Rb4Se3S (P3m1)

Rb4Se3S was modelled from NaSe (P63/mmc) by replacing 25% of the Se by S in an ordered pattern, then replacing Na by Rb.

HSE06: hybrid DFT (our DFT code), gave the structure
r2SCAN: meta-GGA DFT (our DFT code), relaxed for itself
MACE-MPA-0: machine-learned potential, relaxed for itself
MS2: meta-GGA DFT (VASP), relaxed for itself

Computing times, on virtual CPUs of a shared AMD EPYC server
Method | k-points | One run
HSE06 (our DFT code) | 6×6×2 | 1.9 min on 2 CPUs
r2SCAN (our DFT code) | 6×6×2 | 52 s on 1 CPU
MS2 (VASP) | 6×6×2 | not given
PBE0 (our DFT code) | 5×5×2 | 89 s on 2 CPUs
MACE-MPA-0 | n/a | under 1 s on 1 CPU
One run is the wall time to compute the 8-atom cell from scratch, at fixed geometry with those k-points, plus any analysis of its bands, orbitals and charges, which differs between methods. Semilocal runs correct the energies, forces and stresses of PBE0 (our DFT code) for a coarse k-mesh, and a single run's time leaves them out.

The formation energy's elemental references include the S8 molecule.

The crystal is trigonal (P3m1). Its primitive cell in extended XYZ format, in Å:
8
Lattice="5.4912 0 0 -2.7456 4.7555 0 0 0 11.7202" pbc="T T T"
Rb 0 0 11.698
Rb 0 0 5.944
Rb 0 3.17 2.982
Rb 2.746 1.585 8.655
S 0 3.17 7.624
Se 2.746 1.585 4.175
Se 2.746 1.585 1.766
Se 0 3.17 9.897

Property | HSE06 | r2SCAN | MACE-MPA-0 | MS2
Band gap (eV) | 2.15 | 1.49 | n/a | 1.69
Formation energy (eV/atom) | −1.018 | −1.102 | −0.913 | −1.033
Volume per atom (Å³) | 38.26 | 37.28 | 38.97 | 37.80
Bulk modulus (GPa) | n/a | n/a | 15 | n/a
Harmonic-mean electron mass (m_e) | n/a | 0.631 | n/a | 0.625
Harmonic-mean hole mass (m_e) | n/a | 1.11 | n/a | 1.23
Shear modulus (GPa) | n/a | n/a | 8 | n/a
Debye temperature from elasticity (K) | n/a | n/a | 153 | n/a
Highest TO phonon at Γ (cm⁻¹) | 374 | 359 | 368 | n/a

In HSE06 the gap is direct. HLE16 in the program VASP disagrees on the harmonic-mean hole mass, giving 2.15 m_e. LDA in the program GPAW disagrees on the volume per atom, giving 33.02 Å³.

At 0 K, HSE06 finds no imaginary vibration at the zone centre.